Relaxed structures: UO2F2

Sheets with different numbers of (0001) layers were taken from layered UO2F2, stacked as in the bulk. Each sheet stands free in vacuum, and its atoms and in-plane lattice relaxed.

UO2F2 (R-3m), relaxed in rVV10+SOC:
{"group": "R-3m", "cell": {"a": 4.254, "c": 14.889}, "sites": [["F", "6c", 0, 0, 0.3376], ["O", "6c", 0, 0, 0.1196], ["U", "3a", 0, 0, 0]]}

A sheet of UO2F2 (R-3m), 1 layer, relaxed in r2SCAN+D3(BJ):
5
Lattice="4.2111 0 0 -2.1055 3.6469 0 0 0 16.5569" pbc="T T F"
O 0 0 6.531
U 0 0 8.278
F 2.106 1.216 8.278
F 0 2.431 8.278
O 0 0 10.026

A sheet of UO2F2 (R-3m), 1 layer, relaxed in rVV10:
5
Lattice="4.2549 0 0 -2.1275 3.6849 0 0 0 16.5569" pbc="T T F"
O 0 0 6.5
U 0 0 8.278
F 2.127 1.228 8.278
F 0 2.457 8.279
O 0 0 10.057

A sheet of UO2F2 (R-3m), 1 layer, relaxed in rVV10+SOC:
5
Lattice="4.2492 0 0 -2.1246 3.6799 0 0 0 16.5569" pbc="T T F"
O 0 0 6.497
U 0 0 8.278
F 2.125 1.227 8.278
F 0 2.453 8.278
O 0 0 10.059

A sheet of UO2F2 (R-3m), 2 layers, relaxed in r2SCAN+D3(BJ):
10
Lattice="4.2118 0 0 -2.1059 3.6476 0 0 0 21.5138" pbc="T T F"
O 0 0 6.428
U 0 0 8.176
F 2.106 1.216 8.165
F 0 2.432 8.19
O 0 0 9.923
O 2.106 1.216 11.591
F 0 0 13.348
U 2.106 1.216 13.338
F 0 2.432 13.324
O 2.106 1.216 15.086

A sheet of UO2F2 (R-3m), 2 layers, relaxed in rVV10:
10
Lattice="4.2566 0 0 -2.1283 3.6863 0 0 0 21.5138" pbc="T T F"
O 0 0 6.473
F 2.128 1.229 8.221
U 0 0 8.251
F 0 2.458 8.284
O 0 0 10.03
O 2.128 1.229 11.484
F 0 2.458 13.229
F 0 0 13.293
U 2.128 1.229 13.263
O 2.128 1.229 15.041

A sheet of UO2F2 (R-3m), 2 layers, relaxed in rVV10+SOC:
10
Lattice="4.2511 0 0 -2.1256 3.6816 0 0 0 21.5138" pbc="T T F"
O 0 0 6.467
U 0 0 8.248
F 2.126 1.227 8.22
F 0 2.454 8.28
O 0 0 10.03
O 2.126 1.227 11.484
F 0 2.454 13.234
F 0 0 13.294
U 2.126 1.227 13.265
O 2.126 1.227 15.046

A sheet of UO2F2 (R-3m), 3 layers, relaxed in r2SCAN+D3(BJ):
15
Lattice="4.2123 0 0 -2.1061 3.648 0 0 0 26.4707" pbc="T T F"
O 0 0 6.345
U 0 0 8.092
F 2.106 1.216 8.082
F 0 2.432 8.107
O 0 0 9.839
O 2.106 1.216 11.488
U 2.106 1.216 13.235
F 0 2.432 13.21
F 0 0 13.26
O 2.106 1.216 14.983
O 0 2.432 16.631
F 0 0 18.364
F 2.106 1.216 18.389
U 0 2.432 18.379
O 0 2.432 20.126

A sheet of UO2F2 (R-3m), 3 layers, relaxed in rVV10:
15
Lattice="4.2573 0 0 -2.1286 3.6869 0 0 0 26.4707" pbc="T T F"
O 0 0 6.47
U 0 0 8.248
F 2.129 1.229 8.216
F 0 2.458 8.283
O 0 0 10.027
O 2.129 1.229 11.457
U 2.129 1.229 13.235
F 0 2.458 13.171
F 0 0 13.3
O 2.129 1.229 15.014
O 0 2.458 16.444
F 0 0 18.188
U 0 2.458 18.223
F 2.129 1.229 18.255
O 0 2.458 20.001

A sheet of UO2F2 (R-3m), 3 layers, relaxed in rVV10+SOC:
15
Lattice="4.2517 0 0 -2.1258 3.6821 0 0 0 26.4707" pbc="T T F"
O 0 0 6.459
U 0 0 8.24
F 2.126 1.227 8.21
F 0 2.455 8.273
O 0 0 10.022
O 2.126 1.227 11.454
U 2.126 1.227 13.235
F 0 2.455 13.177
F 0 0 13.294
O 2.126 1.227 15.016
O 0 2.455 16.449
F 0 0 18.197
U 0 2.455 18.23
F 2.126 1.227 18.26
O 0 2.455 20.011

A sheet of UO2F2 (R-3m), 4 layers, relaxed in r2SCAN+D3(BJ):
20
Lattice="4.2124 0 0 -2.1062 3.6481 0 0 0 31.4277" pbc="T T F"
O 0 0 6.262
U 0 0 8.01
F 2.106 1.216 7.998
F 0 2.432 8.026
O 0 0 9.757
O 2.106 1.216 11.403
U 2.106 1.216 13.15
F 0 2.432 13.122
F 0 0 13.178
O 2.106 1.216 14.897
O 0 2.432 16.531
F 0 0 18.25
F 2.106 1.216 18.306
U 0 2.432 18.278
O 0 2.432 20.025
O 0 0 21.67
U 0 0 23.418
F 2.106 1.216 23.401
F 0 2.432 23.43
O 0 0 25.165

A sheet of UO2F2 (R-3m), 4 layers, relaxed in rVV10:
20
Lattice="4.2575 0 0 -2.1287 3.6871 0 0 0 31.4277" pbc="T T F"
O 0 0 6.462
U 0 0 8.241
F 2.129 1.229 8.207
F 0 2.458 8.278
O 0 0 10.019
O 2.129 1.229 11.448
U 2.129 1.229 13.227
F 0 2.458 13.161
F 0 0 13.291
O 2.129 1.229 15.005
O 0 2.458 16.423
F 0 0 18.136
U 0 2.458 18.201
F 2.129 1.229 18.266
O 0 2.458 19.98
O 0 0 21.408
F 2.129 1.229 23.15
U 0 0 23.187
F 0 2.458 23.221
O 0 0 24.965

A sheet of UO2F2 (R-3m), 4 layers, relaxed in rVV10+SOC:
20
Lattice="4.2523 0 0 -2.1261 3.6826 0 0 0 31.4277" pbc="T T F"
O 0 0 6.458
U 0 0 8.239
F 2.126 1.228 8.209
F 0 2.455 8.271
O 0 0 10.02
O 2.126 1.228 11.448
U 2.126 1.228 13.229
F 0 2.455 13.169
F 0 0 13.29
O 2.126 1.228 15.01
O 0 2.455 16.417
F 0 0 18.138
U 0 2.455 18.199
F 2.126 1.228 18.259
O 0 2.455 19.98
O 0 0 21.408
U 0 0 23.189
F 2.126 1.228 23.157
F 0 2.455 23.218
O 0 0 24.97
